Crystal record: KSrHgP (F-43m)

KSrHgP was built from KSrHgSb (F-43m) by replacing Sb by P.

The geometry is from r2SCAN (VASP, 450 eV cutoff) under symmetry constraints. Single-point runs followed with the hybrid HSE06 (VASP).

Computing times, on virtual CPUs of a shared Intel Xeon server
Method | k-points | One run
r2SCAN (VASP) | 6×6×6 | not given
r2SCAN+D3(BJ) (GPAW) | 6×6×6 | 97 s on 2 CPUs
HSE06 (VASP) | 3×3×3 | not given
One run is the wall time to compute the 4-atom cell from scratch, at fixed geometry with those k-points, plus any analysis of its bands, orbitals and charges, which differs between methods.

Spin-orbit coupling is left out of the properties listed below, though the crystal holds Hg. The formation energy's elemental references include orthorhombic P. For the thermal conductivity, force constants were fitted to randomly displaced supercells, with k-meshes of their own, for the phonons' Boltzmann equation with three-phonon, four-phonon and isotope scattering. The crystal is perfect, ordered and at its 0 K volume, and conduction and scattering by electrons are left out. With r2SCAN or PBEsol, half of about 90 measured crystals came within a fifth and nine in ten within a factor of 2, not counting the softest and most anharmonic, for which no value is given. Heat that tunnels between modes is added, by Wigner's formula. Where no program gave Born charges under r2SCAN, PBEsol's were used, which in eleven tests changed a value by up to 4%. Where vibrations are sensitive to thermal motion, as here, PBEsol has typically come out a sixth too low. A random alloy can conduct several times less than an ordered one, and tens of times less if its masses differ widely.

The crystal is cubic (F-43m). Its primitive cell in fractional coordinates:
a, b, c = 5.437, 5.437, 5.437 Å; α, β, γ = 60°, 60°, 60°
K 0 0 0
Sr 0.5 0.5 0.5
P 0.25 0.25 0.25
Hg 0.75 0.75 0.75

At 0 K, r2SCAN finds no imaginary vibration at the zone centre, though the machine-learned potential PET-MAD-S 1.6 finds a vibration that is very soft or unstable.

Property | r2SCAN | HSE06
Band gap (eV) | 1.14 | 1.33
Formation energy (eV/atom) | −0.626 | n/a
Volume per atom (Å³) | 28.42 | n/a
Mean lattice thermal conductivity at 300 K (W/(m K)) | 0.651 | n/a

In r2SCAN the gap is indirect; the valence edge is mainly P p and Hg s; the conduction edge is mainly Hg p and Sr d. Local-orbital PBEsol in the program SIESTA disagrees on the band gap, giving 0.80 eV.